Trigonal Hg2Zn3STe4 from first principles

Hg2Zn3STe4 was built from Cd2Zn3STe4 (R3m; itself made from ZnTe by substitution) by replacing Cd by Hg.

Method
Structure relaxed by r2SCAN in our DFT code. Relaxed separately: the hybrid HSE06 (our DFT code) and PBEsol (our DFT code).

Computing times, on virtual CPUs of a shared AMD EPYC server
Method | k-points | One run
r2SCAN (our DFT code) | 6×6×6 | 1.8 min on 1 CPU
r2SCAN (VASP) | 6×6×6 | not given
PBEsol (our DFT code) | 6×6×6 | 62 s on 1 CPU
r2SCAN+rVV10 (our DFT code) | 6×6×6 | 80 s on 1 CPU
HISS (our DFT code) | 4×4×4 | 1.8 min on 4 CPUs
HSE06 (our DFT code) | 4×4×4 | 1.9 min on 4 CPUs
One run is the wall time to compute the 10-atom cell from scratch, at fixed geometry with those k-points, plus any analysis of its bands, orbitals and charges, which differs between methods. Semilocal runs correct the energies, forces and stresses of HISS (our DFT code) and HSE06 (our DFT code) for a coarse k-mesh, and a single run's time leaves them out.

A machine-learned potential finds that this structure, once disturbed, distorts and gains at least 18 meV per atom. Spin-orbit coupling is left out of the properties listed below, though the crystal holds Hg and Te. The formation energy's elemental references include the S8 molecule. The HSE06 k-mesh is coarse, which can put its gap about 0.1 eV off.

Structure
Trigonal, R3m (No. 160, hexagonal axes), with a = 4.351 Å, c = 53.668 Å
S 3a (0, 0, 0.7496)
Zn 3a (0, 0, 0.8997), 3a (0, 0, 0.0937), 3a (0, 0, 0.7063)
Hg 3a (0, 0, 0.3046), 3a (0, 0, 0.4983)
Te 3a (0, 0, 0.9486), 3a (0, 0, 0.5502), 3a (0, 0, 0.1426), 3a (0, 0, 0.3564)

Hg has 4 Te at 2.78 to 2.79 Å.

Properties
Property | r2SCAN | HSE06 | PBEsol
Band gap (eV) | 0.04 | 0.48 | 0.00
Formation energy (eV/atom) | −0.412 | −0.471 | −0.297
Volume per atom (Å³) | 29.33 | 29.57 | 28.63
Bulk modulus (GPa) | n/a | n/a | 48
Harmonic-mean electron mass (m_e) | n/a | 0.070 | n/a
Harmonic-mean hole mass (m_e) | n/a | 0.16 | n/a

The r2SCAN gap is so narrow that the bands may be crossed or inverted. The hybrid HISS in our DFT code disagrees on the band gap, giving 0.82 eV.

Stability
At 0 K, PBEsol finds no imaginary vibration at the zone centre.